Relaxed structures: Ti2AlC

In Ti2AlC, one Ti atom in 16 was replaced by V, Nb or Hf. All runs used one cell of 32 atoms, in which the atoms and the lattice relaxed.

Ti2AlC (P63/mmc), relaxed in r2SCAN+SOC:
{"group": "P6_3/mmc", "cell": {"a": 3.055, "c": 13.717}, "sites": [["Al", "2d", "1/3", "2/3", 0.75], ["C", "2a", 0, 0, 0], ["Ti", "4f", "1/3", "2/3", 0.0835]]}

Ti2AlC (P63/mmc), relaxed in HISS:
{"group": "P6_3/mmc", "cell": {"a": 3.031, "c": 13.627}, "sites": [["Al", "2d", "1/3", "2/3", 0.75], ["C", "2a", 0, 0, 0], ["Ti", "4f", "1/3", "2/3", 0.0831]]}

V substituting for Ti in Ti2AlC (P63/mmc), 1 in 16, relaxed in r2SCAN:
{"group": "P3m1", "cell": {"a": 6.092, "c": 13.659}, "sites": [["Al", "1a", 0, 0, 0.2501], ["Al", "1c", "2/3", "1/3", 0.7508], ["Al", "3d", 0.1628, 0.3256, 0.7474], ["Al", "3d", 0.5003, 0.0007, 0.2506], ["C", "1b", "1/3", "2/3", 0.5008], ["C", "1b", "1/3", "2/3", 0.999], ["C", "3d", 0.3288, 0.1644, 0.5023], ["C", "3d", 0.3336, 0.1668, 0.9995], ["Ti", "1a", 0, 0, 0.916], ["Ti", "1c", "2/3", "1/3", 0.0833], ["Ti", "1c", "2/3", "1/3", 0.4188], ["Ti", "3d", 0.0003, 0.5001, 0.5854], ["Ti", "3d", 0.1664, 0.3327, 0.4173], ["Ti", "3d", 0.1669, 0.3337, 0.0834], ["Ti", "3d", 0.5001, 0.0001, 0.9149], ["V", "1a", 0, 0, 0.5794]]}

V substituting for Ti in Ti2AlC (P63/mmc), 1 in 16, relaxed in PBEsol:
{"group": "P3m1", "cell": {"a": 6.058, "c": 13.579}, "sites": [["Al", "1a", 0, 0, 0.2501], ["Al", "1c", "2/3", "1/3", 0.7508], ["Al", "3d", 0.1631, 0.3262, 0.7475], ["Al", "3d", 0.5003, 0.0006, 0.2506], ["C", "1b", "1/3", "2/3", 0.5007], ["C", "1b", "1/3", "2/3", 0.999], ["C", "3d", 0.3291, 0.1645, 0.5023], ["C", "3d", 0.3336, 0.1668, 0.9994], ["Ti", "1a", 0, 0, 0.9161], ["Ti", "1c", "2/3", "1/3", 0.0831], ["Ti", "1c", "2/3", "1/3", 0.4191], ["Ti", "3d", 0.0005, 0.5002, 0.5852], ["Ti", "3d", 0.1663, 0.3326, 0.4174], ["Ti", "3d", 0.1668, 0.3337, 0.0832], ["Ti", "3d", 0.5, 0.0001, 0.9151], ["V", "1a", 0, 0, 0.5792]]}

V substituting for Ti in Ti2AlC (P63/mmc), 1 in 16, relaxed in r2SCAN+SOC:
{"group": "P3m1", "cell": {"a": 6.091, "c": 13.659}, "sites": [["Al", "1a", 0, 0, 0.2501], ["Al", "1c", "2/3", "1/3", 0.7508], ["Al", "3d", 0.1628, 0.3256, 0.7474], ["Al", "3d", 0.5003, 0.0007, 0.2506], ["C", "1b", "1/3", "2/3", 0.5008], ["C", "1b", "1/3", "2/3", 0.999], ["C", "3d", 0.3288, 0.1644, 0.5023], ["C", "3d", 0.3336, 0.1668, 0.9995], ["Ti", "1a", 0, 0, 0.916], ["Ti", "1c", "2/3", "1/3", 0.0833], ["Ti", "1c", "2/3", "1/3", 0.4188], ["Ti", "3d", 0.0003, 0.5001, 0.5854], ["Ti", "3d", 0.1664, 0.3327, 0.4172], ["Ti", "3d", 0.1669, 0.3337, 0.0834], ["Ti", "3d", 0.5001, 0.0001, 0.9149], ["V", "1a", 0, 0, 0.5794]]}

V substituting for Ti in Ti2AlC (P63/mmc), 1 in 16, relaxed in HSE06:
{"group": "P3m1", "cell": {"a": 6.067, "c": 13.604}, "sites": [["Al", "1a", 0, 0, 0.25], ["Al", "1c", "2/3", "1/3", 0.751], ["Al", "3d", 0.1633, 0.3265, 0.7472], ["Al", "3d", 0.5004, 0.0007, 0.2506], ["C", "1b", "1/3", "2/3", 0.5008], ["C", "1b", "1/3", "2/3", 0.9989], ["C", "3d", 0.3283, 0.1642, 0.5024], ["C", "3d", 0.3336, 0.1668, 0.9994], ["Ti", "1a", 0, 0, 0.9162], ["Ti", "1c", "2/3", "1/3", 0.0828], ["Ti", "1c", "2/3", "1/3", 0.4194], ["Ti", "3d", 0.0002, 0.5001, 0.5851], ["Ti", "3d", 0.1662, 0.3324, 0.4178], ["Ti", "3d", 0.1669, 0.3338, 0.0829], ["Ti", "3d", 0.5, 0.0001, 0.9153], ["V", "1a", 0, 0, 0.5789]]}

V substituting for Ti in Ti2AlC (P63/mmc), 1 in 16, relaxed in HISS:
{"group": "P3m1", "cell": {"a": 6.041, "c": 13.567}, "sites": [["Al", "1a", 0, 0, 0.25], ["Al", "1c", "2/3", "1/3", 0.751], ["Al", "3d", 0.1634, 0.3268, 0.7471], ["Al", "3d", 0.5004, 0.0008, 0.2506], ["C", "1b", "1/3", "2/3", 0.5009], ["C", "1b", "1/3", "2/3", 0.9989], ["C", "3d", 0.3278, 0.1639, 0.5025], ["C", "3d", 0.3336, 0.1668, 0.9995], ["Ti", "1a", 0, 0, 0.9162], ["Ti", "1c", "2/3", "1/3", 0.0829], ["Ti", "1c", "2/3", "1/3", 0.4194], ["Ti", "3d", 0.1663, 0.3325, 0.4177], ["Ti", "3d", 0.1669, 0.3338, 0.0829], ["Ti", "3d", 0.5, 0, 0.5851], ["Ti", "3d", 0.5, 0.0001, 0.9152], ["V", "1a", 0, 0, 0.5788]]}

Nb substituting for Ti in Ti2AlC (P63/mmc), 1 in 16, relaxed in r2SCAN:
{"group": "P3m1", "cell": {"a": 6.122, "c": 13.711}, "sites": [["Al", "1a", 0, 0, 0.2498], ["Al", "1c", "2/3", "1/3", 0.7505], ["Al", "3d", 0.0006, 0.5003, 0.2496], ["Al", "3d", 0.1684, 0.3368, 0.7506], ["C", "1b", "1/3", "2/3", 0.0002], ["C", "1b", "1/3", "2/3", 0.4995], ["C", "3d", 0.333, 0.1665, 0.0001], ["C", "3d", 0.3354, 0.1677, 0.4988], ["Nb", "1a", 0, 0, 0.5864], ["Ti", "1a", 0, 0, 0.916], ["Ti", "1c", "2/3", "1/3", 0.0835], ["Ti", "1c", "2/3", "1/3", 0.4162], ["Ti", "3d", 0, 0.5, 0.5839], ["Ti", "3d", 0.0001, 0.5001, 0.9167], ["Ti", "3d", 0.1665, 0.3331, 0.0836], ["Ti", "3d", 0.1669, 0.3338, 0.416]]}

Nb substituting for Ti in Ti2AlC (P63/mmc), 1 in 16, relaxed in PBEsol:
{"group": "P3m1", "cell": {"a": 6.087, "c": 13.63}, "sites": [["Al", "1a", 0, 0, 0.2498], ["Al", "1c", "2/3", "1/3", 0.7505], ["Al", "3d", 0.0006, 0.5003, 0.2496], ["Al", "3d", 0.1683, 0.3365, 0.7508], ["C", "1b", "1/3", "2/3", 0.0002], ["C", "1b", "1/3", "2/3", 0.4996], ["C", "3d", 0.3331, 0.1665, 0], ["C", "3d", 0.3355, 0.1678, 0.4989], ["Nb", "1a", 0, 0, 0.5861], ["Ti", "1a", 0, 0, 0.9162], ["Ti", "1c", "2/3", "1/3", 0.0833], ["Ti", "1c", "2/3", "1/3", 0.4163], ["Ti", "3d", 0, 0.5, 0.5836], ["Ti", "3d", 0.0001, 0.5001, 0.9169], ["Ti", "3d", 0.1665, 0.3331, 0.0834], ["Ti", "3d", 0.1669, 0.3339, 0.4162]]}

Nb substituting for Ti in Ti2AlC (P63/mmc), 1 in 16, relaxed in r2SCAN+SOC:
{"group": "P3m1", "cell": {"a": 6.121, "c": 13.711}, "sites": [["Al", "1a", 0, 0, 0.2497], ["Al", "1c", "2/3", "1/3", 0.7505], ["Al", "3d", 0.0006, 0.5003, 0.2496], ["Al", "3d", 0.1684, 0.3368, 0.7506], ["C", "1b", "1/3", "2/3", 0.0002], ["C", "1b", "1/3", "2/3", 0.4995], ["C", "3d", 0.3331, 0.1665, 0.0001], ["C", "3d", 0.3354, 0.1677, 0.4988], ["Nb", "1a", 0, 0, 0.5864], ["Ti", "1a", 0, 0, 0.916], ["Ti", "1c", "2/3", "1/3", 0.0835], ["Ti", "1c", "2/3", "1/3", 0.4162], ["Ti", "3d", 0, 0.5, 0.5839], ["Ti", "3d", 0.0001, 0.5001, 0.9167], ["Ti", "3d", 0.1665, 0.3331, 0.0836], ["Ti", "3d", 0.1669, 0.3338, 0.416]]}

Nb substituting for Ti in Ti2AlC (P63/mmc), 1 in 16, relaxed in HSE06:
{"group": "P3m1", "cell": {"a": 6.099, "c": 13.655}, "sites": [["Al", "1a", 0, 0, 0.2497], ["Al", "1c", "2/3", "1/3", 0.7506], ["Al", "3d", 0.0008, 0.5004, 0.2496], ["Al", "3d", 0.1683, 0.3365, 0.7506], ["C", "1b", "1/3", "2/3", 0.0001], ["C", "1b", "1/3", "2/3", 0.4996], ["C", "3d", 0.333, 0.1665, 0.0001], ["C", "3d", 0.3358, 0.1679, 0.4988], ["Nb", "1a", 0, 0, 0.586], ["Ti", "1a", 0, 0, 0.9164], ["Ti", "1c", "2/3", "1/3", 0.0831], ["Ti", "1c", "2/3", "1/3", 0.4166], ["Ti", "3d", 0.0001, 0.5, 0.9171], ["Ti", "3d", 0.1666, 0.3331, 0.0832], ["Ti", "3d", 0.1667, 0.3334, 0.4166], ["Ti", "3d", 0.5002, 0.0004, 0.5835]]}

Nb substituting for Ti in Ti2AlC (P63/mmc), 1 in 16, relaxed in HISS:
{"group": "P3m1", "cell": {"a": 6.073, "c": 13.62}, "sites": [["Al", "1a", 0, 0, 0.2497], ["Al", "1c", "2/3", "1/3", 0.7506], ["Al", "3d", 0.0008, 0.5004, 0.2496], ["Al", "3d", 0.1683, 0.3366, 0.7506], ["C", "1b", "1/3", "2/3", 0.0002], ["C", "1b", "1/3", "2/3", 0.4996], ["C", "3d", 0.333, 0.1665, 0.0001], ["C", "3d", 0.336, 0.168, 0.4986], ["Nb", "1a", 0, 0, 0.5862], ["Ti", "1a", 0, 0, 0.9164], ["Ti", "1c", "2/3", "1/3", 0.0832], ["Ti", "1c", "2/3", "1/3", 0.4165], ["Ti", "3d", 0.0001, 0.5, 0.9171], ["Ti", "3d", 0.1666, 0.3332, 0.0832], ["Ti", "3d", 0.1667, 0.3334, 0.4165], ["Ti", "3d", 0.5003, 0.0006, 0.5835]]}

Hf substituting for Ti in Ti2AlC (P63/mmc), 1 in 16, relaxed in r2SCAN:
{"group": "P3m1", "cell": {"a": 6.139, "c": 13.763}, "sites": [["Al", "1a", 0, 0, 0.2496], ["Al", "1c", "2/3", "1/3", 0.7494], ["Al", "3d", 0.001, 0.5005, 0.2492], ["Al", "3d", 0.1726, 0.3451, 0.7533], ["C", "1b", "1/3", "2/3", 0.0011], ["C", "1b", "1/3", "2/3", 0.4986], ["C", "3d", 0.3329, 0.1665, 0.0005], ["C", "3d", 0.3379, 0.1689, 0.4972], ["Hf", "1a", 0, 0, 0.5899], ["Ti", "1a", 0, 0, 0.9167], ["Ti", "1c", "2/3", "1/3", 0.0837], ["Ti", "1c", "2/3", "1/3", 0.4144], ["Ti", "3d", 0, 0.5, 0.9181], ["Ti", "3d", 0.0004, 0.5002, 0.5818], ["Ti", "3d", 0.1664, 0.3329, 0.0836], ["Ti", "3d", 0.1671, 0.3342, 0.4152]]}

Hf substituting for Ti in Ti2AlC (P63/mmc), 1 in 16, relaxed in PBEsol:
{"group": "P3m1", "cell": {"a": 6.104, "c": 13.685}, "sites": [["Al", "1a", 0, 0, 0.2496], ["Al", "1c", "2/3", "1/3", 0.7493], ["Al", "3d", 0.0009, 0.5005, 0.2491], ["Al", "3d", 0.1722, 0.3443, 0.7534], ["C", "1b", "1/3", "2/3", 0.0011], ["C", "1b", "1/3", "2/3", 0.4987], ["C", "3d", 0.3329, 0.1665, 0.0005], ["C", "3d", 0.338, 0.169, 0.4971], ["Hf", "1a", 0, 0, 0.5897], ["Ti", "1a", 0, 0, 0.917], ["Ti", "1c", "2/3", "1/3", 0.0835], ["Ti", "1c", "2/3", "1/3", 0.4144], ["Ti", "3d", 0.0003, 0.5001, 0.5816], ["Ti", "3d", 0.1665, 0.3329, 0.0835], ["Ti", "3d", 0.1671, 0.3343, 0.4153], ["Ti", "3d", 0.5, 0, 0.9183]]}

Hf substituting for Ti in Ti2AlC (P63/mmc), 1 in 16, relaxed in r2SCAN+SOC:
{"group": "P3m1", "cell": {"a": 6.138, "c": 13.762}, "sites": [["Al", "1a", 0, 0, 0.2496], ["Al", "1c", "2/3", "1/3", 0.7494], ["Al", "3d", 0.0009, 0.5005, 0.2492], ["Al", "3d", 0.1725, 0.345, 0.7532], ["C", "1b", "1/3", "2/3", 0.0011], ["C", "1b", "1/3", "2/3", 0.4987], ["C", "3d", 0.3329, 0.1665, 0.0004], ["C", "3d", 0.3378, 0.1689, 0.4972], ["Hf", "1a", 0, 0, 0.5899], ["Ti", "1a", 0, 0, 0.9167], ["Ti", "1c", "2/3", "1/3", 0.0837], ["Ti", "1c", "2/3", "1/3", 0.4144], ["Ti", "3d", 0, 0.5, 0.9181], ["Ti", "3d", 0.0004, 0.5002, 0.5819], ["Ti", "3d", 0.1664, 0.3329, 0.0836], ["Ti", "3d", 0.1671, 0.3342, 0.4152]]}

Hf substituting for Ti in Ti2AlC (P63/mmc), 1 in 16, relaxed in HSE06:
{"group": "P3m1", "cell": {"a": 6.117, "c": 13.717}, "sites": [["Al", "1a", 0, 0, 0.2496], ["Al", "1c", "2/3", "1/3", 0.7494], ["Al", "3d", 0.0012, 0.5006, 0.2491], ["Al", "3d", 0.1724, 0.3448, 0.7536], ["C", "1b", "1/3", "2/3", 0.0012], ["C", "1b", "1/3", "2/3", 0.4987], ["C", "3d", 0.3329, 0.1665, 0.0005], ["C", "3d", 0.3388, 0.1694, 0.4967], ["Hf", "1a", 0, 0, 0.5899], ["Ti", "1a", 0, 0, 0.9173], ["Ti", "1c", "2/3", "1/3", 0.0833], ["Ti", "1c", "2/3", "1/3", 0.4144], ["Ti", "3d", 0.1665, 0.3329, 0.0833], ["Ti", "3d", 0.1671, 0.3342, 0.4156], ["Ti", "3d", 0.5, 0, 0.9186], ["Ti", "3d", 0.5, 0, 0.5813]]}

Hf substituting for Ti in Ti2AlC (P63/mmc), 1 in 16, relaxed in HISS:
{"group": "P3m1", "cell": {"a": 6.092, "c": 13.682}, "sites": [["Al", "1a", 0, 0, 0.2496], ["Al", "1c", "2/3", "1/3", 0.7493], ["Al", "3d", 0.0013, 0.5006, 0.2491], ["Al", "3d", 0.1722, 0.3444, 0.7537], ["C", "1b", "1/3", "2/3", 0.0012], ["C", "1b", "1/3", "2/3", 0.4988], ["C", "3d", 0.3329, 0.1665, 0.0005], ["C", "3d", 0.3391, 0.1696, 0.4966], ["Hf", "1a", 0, 0, 0.59], ["Ti", "1a", 0, 0, 0.9173], ["Ti", "1c", "2/3", "1/3", 0.0833], ["Ti", "1c", "2/3", "1/3", 0.4143], ["Ti", "3d", 0, 0.5, 0.9186], ["Ti", "3d", 0.1665, 0.3329, 0.0833], ["Ti", "3d", 0.167, 0.3341, 0.4157], ["Ti", "3d", 0.5001, 0.0001, 0.5813]]}
